Relaxed structures: Mg2Y3

In Mg2Y3 at 6 GPa, every Mg atom was replaced by Al, Cd or Hg. Each began in the structure of Mg2Y3, and the atoms and the lattice relaxed at 6 GPa within its symmetry.

Mg2Y3 (P4/mmm), at 6 GPa, relaxed in OFR2 (VASP):
{"group": "P4/mmm", "cell": {"a": 3.589, "c": 19.346}, "sites": [["Mg", "2h", 0.5, 0.5, 0.0957], ["Mg", "2h", 0.5, 0.5, 0.286], ["Y", "1a", 0, 0, 0], ["Y", "1d", 0.5, 0.5, 0.5], ["Y", "2g", 0, 0, 0.1907], ["Y", "2g", 0, 0, 0.3818]]}

Al2Y3 (P4/mmm), at 6 GPa, relaxed in r2SCAN (VASP):
{"group": "P4/mmm", "cell": {"a": 3.502, "c": 19.014}, "sites": [["Al", "2h", 0.5, 0.5, 0.0928], ["Al", "2h", 0.5, 0.5, 0.2795], ["Y", "1a", 0, 0, 0], ["Y", "1d", 0.5, 0.5, 0.5], ["Y", "2g", 0, 0, 0.1856], ["Y", "2g", 0, 0, 0.3724]]}

Al2Y3 (P4/mmm), at 6 GPa, relaxed in PBEsol (VASP):
{"group": "P4/mmm", "cell": {"a": 3.451, "c": 18.812}, "sites": [["Al", "2h", 0.5, 0.5, 0.0935], ["Al", "2h", 0.5, 0.5, 0.2815], ["Y", "1a", 0, 0, 0], ["Y", "1d", 0.5, 0.5, 0.5], ["Y", "2g", 0, 0, 0.1871], ["Y", "2g", 0, 0, 0.3753]]}

Al2Y3 (P4/mmm), at 6 GPa, relaxed in OFR2 (VASP):
{"group": "P4/mmm", "cell": {"a": 3.473, "c": 18.866}, "sites": [["Al", "2h", 0.5, 0.5, 0.093], ["Al", "2h", 0.5, 0.5, 0.2803], ["Y", "1a", 0, 0, 0], ["Y", "1d", 0.5, 0.5, 0.5], ["Y", "2g", 0, 0, 0.1862], ["Y", "2g", 0, 0, 0.3734]]}

Cd2Y3 (P4/mmm), at 6 GPa, relaxed in r2SCAN (VASP):
{"group": "P4/mmm", "cell": {"a": 3.599, "c": 19.487}, "sites": [["Cd", "2h", 0.5, 0.5, 0.0949], ["Cd", "2h", 0.5, 0.5, 0.2846], ["Y", "1a", 0, 0, 0], ["Y", "1d", 0.5, 0.5, 0.5], ["Y", "2g", 0, 0, 0.1888], ["Y", "2g", 0, 0, 0.3793]]}

Cd2Y3 (P4/mmm), at 6 GPa, relaxed in PBEsol (VASP):
{"group": "P4/mmm", "cell": {"a": 3.535, "c": 19.256}, "sites": [["Cd", "2h", 0.5, 0.5, 0.0954], ["Cd", "2h", 0.5, 0.5, 0.2872], ["Y", "1a", 0, 0, 0], ["Y", "1d", 0.5, 0.5, 0.5], ["Y", "2g", 0, 0, 0.1904], ["Y", "2g", 0, 0, 0.3827]]}

Cd2Y3 (P4/mmm), at 6 GPa, relaxed in OFR2 (VASP):
{"group": "P4/mmm", "cell": {"a": 3.558, "c": 19.347}, "sites": [["Cd", "2h", 0.5, 0.5, 0.0949], ["Cd", "2h", 0.5, 0.5, 0.2847], ["Y", "1a", 0, 0, 0], ["Y", "1d", 0.5, 0.5, 0.5], ["Y", "2g", 0, 0, 0.189], ["Y", "2g", 0, 0, 0.3798]]}

Hg2Y3 (P4/mmm), at 6 GPa, relaxed in r2SCAN (VASP):
{"group": "P4/mmm", "cell": {"a": 3.583, "c": 19.493}, "sites": [["Hg", "2h", 0.5, 0.5, 0.0944], ["Hg", "2h", 0.5, 0.5, 0.2842], ["Y", "1a", 0, 0, 0], ["Y", "1d", 0.5, 0.5, 0.5], ["Y", "2g", 0, 0, 0.1881], ["Y", "2g", 0, 0, 0.3775]]}

Hg2Y3 (P4/mmm), at 6 GPa, relaxed in PBEsol (VASP):
{"group": "P4/mmm", "cell": {"a": 3.539, "c": 19.105}, "sites": [["Hg", "2h", 0.5, 0.5, 0.0954], ["Hg", "2h", 0.5, 0.5, 0.2882], ["Y", "1a", 0, 0, 0], ["Y", "1d", 0.5, 0.5, 0.5], ["Y", "2g", 0, 0, 0.1904], ["Y", "2g", 0, 0, 0.3818]]}

Hg2Y3 (P4/mmm), at 6 GPa, relaxed in OFR2 (VASP):
{"group": "P4/mmm", "cell": {"a": 3.548, "c": 19.292}, "sites": [["Hg", "2h", 0.5, 0.5, 0.0946], ["Hg", "2h", 0.5, 0.5, 0.285], ["Y", "1a", 0, 0, 0], ["Y", "1d", 0.5, 0.5, 0.5], ["Y", "2g", 0, 0, 0.1887], ["Y", "2g", 0, 0, 0.3786]]}
